Sr2Pt4AgSb3 (P-4m2)

The starting structure is a calculated one from the Alexandria database (agm004517008).

We optimised the atoms and lattice with plane-wave r2SCAN in VASP, keeping the symmetry. For comparison we relaxed it with PBEsol (VASP), the machine-learned potential SevenNet-0 and SOGGA (VASP).

Computing times, on virtual CPUs of a shared Intel Xeon server
Method | k-points | One run
r2SCAN (VASP) | 7×7×3 | not given
r2SCAN (GPAW) | 7×7×3 | 12 min on 8 CPUs
PBEsol (VASP) | 7×7×3 | not given
SOGGA (VASP) | 7×7×3 | not given
r2SCAN+rVV10 (VASP) | 7×7×3 | not given
SevenNet-0 | n/a | under 1 s on 1 CPU
One run is the wall time to compute the 10-atom cell from scratch, at fixed geometry with those k-points, plus any analysis of its bands, orbitals and charges, which differs between methods.

A machine-learned potential finds that this structure, once disturbed, distorts and gains at least 16 meV per atom. SOGGA is a GGA for solids, which keeps the gradient expansion to second order. The density of states is a broadened average over interpolated bands, and can be 20% or more from the value at the Fermi level itself.

data_Sr2Pt4AgSb3
_symmetry_space_group_name_H-M 'P-4m2'
_symmetry_Int_Tables_number 115
_cell_length_a 4.659
_cell_length_b 4.659
_cell_length_c 10.49
_cell_angle_alpha 90
_cell_angle_beta 90
_cell_angle_gamma 90
loop_
_atom_site_label
_atom_site_fract_x
_atom_site_fract_y
_atom_site_fract_z
Sr1 0 0.5 0.2515
Ag1 0.5 0.5 0.5
Sb1 0 0 0.5
Sb2 0.5 0 0.1262
Pt1 0 0 0
Pt2 0.5 0.5 0
Pt3 0.5 0 0.3718

Property | Method and value
Formation energy (eV/atom) | r2SCAN gives −0.801, PBEsol gives −0.700, SevenNet-0 gives −0.719, SOGGA gives −0.675
Volume per atom (Å³) | r2SCAN gives 22.77, PBEsol gives 22.26, SevenNet-0 gives 23.27, SOGGA gives 21.97
Density of states at E_F (states/eV per atom) | r2SCAN gives 0.36, PBEsol gives 0.39, SOGGA gives 0.40

It has no band gap in r2SCAN. With 9×9×4 k-points in place of 7×7×3, r2SCAN gives a density of states at E_F of 0.39 states/eV per atom.

At 0 K, SevenNet-0 finds it unstable, with imaginary vibration at the zone centre (down to 48i cm⁻¹).